Relaxed structures: NbMoCo6

A uniaxial stress strained NbMoCo6 along [11-20]. Positive strain is tensile. The atoms and the rest of the lattice relaxed, so that the only stress is the imposed one.

NbMoCo6 (P-6m2), -1.2% uniaxial strain along [11-20], spin-polarized, relaxed in PBE (VASP):
{"group": "Amm2", "cell": {"a": 4.124, "b": 5.07, "c": 8.924}, "sites": [["Co", "2a", 0, 0, 0.8379], ["Co", "2b", 0.5, 0, 0.1581], ["Co", "4d", 0, 0.2436, 0.0806], ["Co", "4e", 0.5, 0.2382, 0.9214], ["Mo", "2b", 0.5, 0, 0.6677], ["Nb", "2a", 0, 0, 0.3324]]}

NbMoCo6 (P-6m2), -2.4% uniaxial strain along [11-20], spin-polarized, relaxed in PBE (VASP):
{"group": "Amm2", "cell": {"a": 4.135, "b": 5.009, "c": 8.961}, "sites": [["Co", "2a", 0, 0, 0.8379], ["Co", "2b", 0.5, 0, 0.1579], ["Co", "4d", 0, 0.244, 0.08], ["Co", "4e", 0.5, 0.2392, 0.922], ["Mo", "2b", 0.5, 0, 0.6688], ["Nb", "2a", 0, 0, 0.3313]]}

NbMoCo6 (P-6m2), -3.6% uniaxial strain along [11-20], spin-polarized, relaxed in PBE (VASP):
{"group": "Amm2", "cell": {"a": 4.146, "b": 4.947, "c": 9.0}, "sites": [["Co", "2a", 0, 0, 0.8379], ["Co", "2b", 0.5, 0, 0.1578], ["Co", "4d", 0, 0.2445, 0.0794], ["Co", "4e", 0.5, 0.2402, 0.9226], ["Mo", "2b", 0.5, 0, 0.67], ["Nb", "2a", 0, 0, 0.3302]]}

NbMoCo6 (P-6m2), -3.6% uniaxial strain along [11-20], other dimensions held, spin-polarized, relaxed in PBE (VASP):
{"group": "Amm2", "cell": {"a": 4.113, "b": 4.947, "c": 8.888}, "sites": [["Co", "2a", 0, 0, 0.838], ["Co", "2b", 0.5, 0, 0.158], ["Co", "4d", 0, 0.244, 0.0798], ["Co", "4e", 0.5, 0.2396, 0.9221], ["Mo", "2b", 0.5, 0, 0.669], ["Nb", "2a", 0, 0, 0.3311]]}
